Relaxed structures: Co2AgAl4

One point defect at a time was put into Co2AgAl4: Ag-on-Co antisite; Ag vacancy. The perfect cell has 28 atoms. Its lattice was held, and the atoms relaxed.

Co2AgAl4 (R-3m), spin-polarized, relaxed in r2SCAN:
{"group": "R-3m", "cell": {"a": 2.78, "c": 43.537}, "sites": [["Ag", "3b", 0, 0, 0.5], ["Al", "6c", 0, 0, 0.221], ["Al", "6c", 0, 0, 0.3606], ["Co", "6c", 0, 0, 0.07]]}

A neutral Ag-on-Co antisite in Co2AgAl4 (R-3m), 28-atom cell, spin-polarized, relaxed in r2SCAN:
{"group": "R3m", "cell": {"a": 5.56, "c": 43.537}, "sites": [["Ag", "3a", 0, 0, 0.0699], ["Ag", "3a", 0, 0, 0.5018], ["Ag", "9b", 0.0006, 0.5003, 0.5006], ["Al", "3a", 0, 0, 0.2209], ["Al", "3a", 0, 0, 0.3604], ["Al", "3a", 0, 0, 0.638], ["Al", "3a", 0, 0, 0.7792], ["Al", "9b", 0.0002, 0.5001, 0.2211], ["Al", "9b", 0.012, 0.506, 0.358], ["Al", "9b", 0.167, 0.3339, 0.9721], ["Al", "9b", 0.173, 0.3459, 0.1153], ["Co", "3a", 0, 0, 0.9298], ["Co", "9b", 0.0017, 0.5008, 0.9296], ["Co", "9b", 0.1669, 0.3338, 0.4034]]}

A neutral Ag-on-Co antisite in Co2AgAl4 (R-3m), 28-atom cell, spin-polarized, relaxed in PBEsol:
{"group": "R3m", "cell": {"a": 5.565, "c": 43.075}, "sites": [["Ag", "3a", 0, 0, 0.0702], ["Ag", "3a", 0, 0, 0.5017], ["Ag", "9b", 0.0005, 0.5002, 0.5004], ["Al", "3a", 0, 0, 0.2206], ["Al", "3a", 0, 0, 0.3612], ["Al", "3a", 0, 0, 0.6375], ["Al", "3a", 0, 0, 0.7786], ["Al", "9b", 0.0137, 0.5068, 0.3589], ["Al", "9b", 0.1667, 0.3334, 0.5545], ["Al", "9b", 0.167, 0.3341, 0.9719], ["Al", "9b", 0.1736, 0.3472, 0.1149], ["Co", "3a", 0, 0, 0.9297], ["Co", "9b", 0.0021, 0.5011, 0.0703], ["Co", "9b", 0.0034, 0.5017, 0.9294]]}

A neutral Ag vacancy in Co2AgAl4 (R-3m), 28-atom cell, spin-polarized, relaxed in r2SCAN:
{"group": "R-3m", "cell": {"a": 5.56, "c": 43.537}, "sites": [["Ag", "9e", 0, 0.5, 0], ["Al", "6c", 0, 0, 0.1387], ["Al", "6c", 0, 0, 0.281], ["Al", "18h", 0.0006, 0.5003, 0.1393], ["Al", "18h", 0.004, 0.502, 0.2796], ["Co", "6c", 0, 0, 0.4299], ["Co", "18h", 0.0041, 0.5021, 0.4294]]}

A neutral Ag vacancy in Co2AgAl4 (R-3m), 28-atom cell, spin-polarized, relaxed in PBEsol:
{"group": "R-3m", "cell": {"a": 5.565, "c": 43.075}, "sites": [["Ag", "9d", 0, 0.5, 0.5], ["Al", "6c", 0, 0, 0.219], ["Al", "6c", 0, 0, 0.362], ["Al", "18h", 0.0001, 0.5001, 0.3612], ["Al", "18h", 0.0038, 0.5019, 0.7796], ["Co", "6c", 0, 0, 0.0703], ["Co", "18h", 0.0045, 0.5023, 0.929]]}
